Crystal record: SrYLuH8 (Pmm2)

This crystal was derived from SrY2F8 (P4/mmm) by replacing F by H, then making a 2 + 2 superlattice of Y and Lu (100) planes (on the ordered crystal's own axes).

Method
VASP relaxed the cell in r2SCAN, with PBE PAW potentials (H, Sr_sv, Y_sv, Lu), a 520 eV cutoff, Gaussian smearing of 0.02 eV. A copy was also relaxed with PBEsol (GPAW) and the machine-learned potential PET-OMAD-S.

Computing times, on virtual CPUs of a shared Intel Xeon server
Method | k-points | One run
r2SCAN (VASP) | 4×4×2 | not given
r2SCAN (GPAW) | 4×4×2 | 11 min on 8 CPUs
PBEsol (GPAW) | 4×4×2 | 2.5 min on 2 CPUs
PET-OMAD-S | n/a | under 1 s on 1 CPU
One run is the wall time to compute the 22-atom cell from scratch, at fixed geometry with those k-points, plus any analysis of its bands, orbitals and charges, which differs between methods.

A machine-learned potential finds that this structure, once disturbed, distorts and gains at least 11 meV per atom.

Structure
The crystal is orthorhombic (Pmm2). Its primitive cell in POSCAR format:
SrYLuH8
1.0
5.1831 0 0
0 5.8143 0
0 0 10.3668
H Sr Lu Y
16 2 2 2
Direct
0.7547 0.7048 0.1236
0.756 0.7107 0.621
0.2399 0.2922 0.3728
0.2491 0.2925 0.8827
0.7601 0.7078 0.3728
0.7509 0.7075 0.8827
0.2453 0.2952 0.1236
0.244 0.2893 0.621
0.2399 0.7078 0.3728
0.2491 0.7075 0.8827
0.7547 0.2952 0.1236
0.756 0.2893 0.621
0.2453 0.7048 0.1236
0.244 0.7107 0.621
0.7601 0.2922 0.3728
0.7509 0.2925 0.8827
0 0 0.0036
0 0 0.4965
0.5 0.5 0.0035
0 0.5 0.2477
0.5 0.5 0.4963
0 0.5 0.7522

Properties
Formation energy (eV/atom): r2SCAN gives −0.486, PBEsol gives −0.408, PET-OMAD-S gives −0.373
Volume per atom (Å³): r2SCAN gives 14.20, PBEsol gives 13.76, PET-OMAD-S gives 13.69

It has no band gap in r2SCAN.

Stability
At 0 K, PET-OMAD-S finds it unstable, with imaginary vibration at the zone centre (down to 339i cm⁻¹).